Relaxed structures: W2MoCo3

Hydrostatic pressure was applied to W2MoCo3. The atoms and the lattice relaxed at each pressure.

W2MoCo3 (Pmm2), relaxed in r2SCAN+rVV10:
{"group": "Pmm2", "cell": {"a": 2.666, "b": 3.527, "c": 8.213}, "sites": [["Co", "1a", 0, 0, 0.3434], ["Co", "1a", 0, 0, 0.6652], ["Co", "1d", 0.5, 0.5, 0.823], ["Mo", "1d", 0.5, 0.5, 0.1783], ["W", "1a", 0, 0, 0.9716], ["W", "1d", 0.5, 0.5, 0.5184]]}

W2MoCo3 (Pmm2), at 1.5 GPa, relaxed in r2SCAN:
{"group": "Pmm2", "cell": {"a": 2.667, "b": 3.53, "c": 8.224}, "sites": [["Co", "1a", 0, 0, 0.3436], ["Co", "1a", 0, 0, 0.6652], ["Co", "1d", 0.5, 0.5, 0.823], ["Mo", "1d", 0.5, 0.5, 0.1782], ["W", "1a", 0, 0, 0.9717], ["W", "1d", 0.5, 0.5, 0.5184]]}

W2MoCo3 (Pmm2), at 1.5 GPa, relaxed in PBEsol:
{"group": "Pmm2", "cell": {"a": 2.66, "b": 3.525, "c": 8.166}, "sites": [["Co", "1a", 0, 0, 0.3423], ["Co", "1a", 0, 0, 0.6655], ["Co", "1d", 0.5, 0.5, 0.824], ["Mo", "1d", 0.5, 0.5, 0.1784], ["W", "1a", 0, 0, 0.9721], ["W", "1d", 0.5, 0.5, 0.5177]]}

W2MoCo3 (Pmm2), at 1.5 GPa, relaxed in r2SCAN+rVV10:
{"group": "Pmm2", "cell": {"a": 2.662, "b": 3.52, "c": 8.2}, "sites": [["Co", "1a", 0, 0, 0.3434], ["Co", "1a", 0, 0, 0.6653], ["Co", "1d", 0.5, 0.5, 0.823], ["Mo", "1d", 0.5, 0.5, 0.1783], ["W", "1a", 0, 0, 0.9717], ["W", "1d", 0.5, 0.5, 0.5183]]}

W2MoCo3 (Pmm2), at 1.5 GPa, relaxed in HSE06:
{"group": "Pmm2", "cell": {"a": 2.631, "b": 3.558, "c": 8.174}, "sites": [["Co", "1a", 0, 0, 0.3424], ["Co", "1a", 0, 0, 0.6627], ["Co", "1d", 0.5, 0.5, 0.8235], ["Mo", "1d", 0.5, 0.5, 0.1805], ["W", "1a", 0, 0, 0.9715], ["W", "1d", 0.5, 0.5, 0.5195]]}

W2MoCo3 (Pmm2), at 3 GPa, relaxed in r2SCAN:
{"group": "Pmm2", "cell": {"a": 2.663, "b": 3.524, "c": 8.209}, "sites": [["Co", "1a", 0, 0, 0.3435], ["Co", "1a", 0, 0, 0.6653], ["Co", "1d", 0.5, 0.5, 0.8229], ["Mo", "1d", 0.5, 0.5, 0.1782], ["W", "1a", 0, 0, 0.9718], ["W", "1d", 0.5, 0.5, 0.5183]]}

W2MoCo3 (Pmm2), at 3 GPa, relaxed in PBEsol:
{"group": "Pmm2", "cell": {"a": 2.655, "b": 3.519, "c": 8.152}, "sites": [["Co", "1a", 0, 0, 0.3422], ["Co", "1a", 0, 0, 0.6656], ["Co", "1d", 0.5, 0.5, 0.8239], ["Mo", "1d", 0.5, 0.5, 0.1784], ["W", "1a", 0, 0, 0.9722], ["W", "1d", 0.5, 0.5, 0.5176]]}

W2MoCo3 (Pmm2), at 3 GPa, relaxed in r2SCAN+rVV10:
{"group": "Pmm2", "cell": {"a": 2.658, "b": 3.514, "c": 8.186}, "sites": [["Co", "1a", 0, 0, 0.3433], ["Co", "1a", 0, 0, 0.6654], ["Co", "1d", 0.5, 0.5, 0.8229], ["Mo", "1d", 0.5, 0.5, 0.1783], ["W", "1a", 0, 0, 0.9718], ["W", "1d", 0.5, 0.5, 0.5182]]}

W2MoCo3 (Pmm2), at 3 GPa, relaxed in HSE06:
{"group": "Pmm2", "cell": {"a": 2.627, "b": 3.552, "c": 8.16}, "sites": [["Co", "1a", 0, 0, 0.3424], ["Co", "1a", 0, 0, 0.6628], ["Co", "1d", 0.5, 0.5, 0.8234], ["Mo", "1d", 0.5, 0.5, 0.1805], ["W", "1a", 0, 0, 0.9715], ["W", "1d", 0.5, 0.5, 0.5194]]}

W2MoCo3 (Pmm2), at 6 GPa, relaxed in r2SCAN:
{"group": "Pmm2", "cell": {"a": 2.655, "b": 3.512, "c": 8.181}, "sites": [["Co", "1a", 0, 0, 0.3434], ["Co", "1a", 0, 0, 0.6655], ["Co", "1d", 0.5, 0.5, 0.8228], ["Mo", "1d", 0.5, 0.5, 0.1783], ["W", "1a", 0, 0, 0.9719], ["W", "1d", 0.5, 0.5, 0.5181]]}

W2MoCo3 (Pmm2), at 6 GPa, relaxed in PBEsol:
{"group": "Pmm2", "cell": {"a": 2.648, "b": 3.507, "c": 8.126}, "sites": [["Co", "1a", 0, 0, 0.3422], ["Co", "1a", 0, 0, 0.6657], ["Co", "1d", 0.5, 0.5, 0.8238], ["Mo", "1d", 0.5, 0.5, 0.1785], ["W", "1a", 0, 0, 0.9724], ["W", "1d", 0.5, 0.5, 0.5174]]}

W2MoCo3 (Pmm2), at 6 GPa, relaxed in r2SCAN+rVV10:
{"group": "Pmm2", "cell": {"a": 2.65, "b": 3.502, "c": 8.158}, "sites": [["Co", "1a", 0, 0, 0.3432], ["Co", "1a", 0, 0, 0.6655], ["Co", "1d", 0.5, 0.5, 0.8229], ["Mo", "1d", 0.5, 0.5, 0.1784], ["W", "1a", 0, 0, 0.9719], ["W", "1d", 0.5, 0.5, 0.5181]]}

W2MoCo3 (Pmm2), at 6 GPa, relaxed in HSE06:
{"group": "Pmm2", "cell": {"a": 2.62, "b": 3.539, "c": 8.134}, "sites": [["Co", "1a", 0, 0, 0.3424], ["Co", "1a", 0, 0, 0.663], ["Co", "1d", 0.5, 0.5, 0.8233], ["Mo", "1d", 0.5, 0.5, 0.1805], ["W", "1a", 0, 0, 0.9716], ["W", "1d", 0.5, 0.5, 0.5193]]}
